Trigonal Zr3C2 from first principles

The starting structure is that of Hf3N2 (R3m), with N replaced by C and Hf replaced by Zr.

Method
VASP relaxed the cell in PBE, with PBE PAW potentials (C, Zr_sv), a 520 eV cutoff, Gaussian smearing of 0.1 eV. A copy was also relaxed with the machine-learned potential PET-OMat-S and r2SCAN (VASP).

Computing times, on virtual CPUs of a shared server
Method | k-points | One run
PBE (VASP) | 12×12×12 | 2.5 min on 2 CPUs
r2SCAN (VASP) | 12×12×12 | 2.2 min on 8 CPUs
PET-OMat-S | n/a | under 1 s on 1 CPU
One run is the wall time to compute the 5-atom cell from scratch, at fixed geometry with those k-points, plus any analysis of its bands, orbitals and charges, which differs between methods.

The density of states is a broadened average over interpolated bands, and can be 20% or more from the value at the Fermi level itself. The orbitals' densities at the program's own Fermi level add up to more than the PBE density of states. Two such values in three are over 10% too low, and some by half. The formation energy's elemental references include diamond-cubic C. A review of the runs doubts the density of states, as the average over energy may be far from the value at the Fermi level itself, and can even change the other way.

Properties
Property | Method and value
Formation energy (eV/atom) | PBE gives −0.769, PET-OMat-S gives −0.763
Bulk modulus (GPa) | PET-OMat-S gives 143
Density of states within 0.4 eV of E_F (states/eV per atom) | PBE gives 0.44, r2SCAN gives 0.39

Stability
At 0 K, PET-OMat-S finds no imaginary vibration in a supercell of 80 atoms.

Structure
The crystal is trigonal (R3m). Its primitive cell in POSCAR format:
Zr3C2
1.0
1.6739 2.8993 0
-1.6739 2.8993 0
0 -1.9329 8.1337
C Zr
2 3
Direct
0.6145 0.6145 0.8434
0.497 0.497 0.4911
0.9944 0.9944 0.9832
0.2223 0.2223 0.6668
0.7829 0.7829 0.3488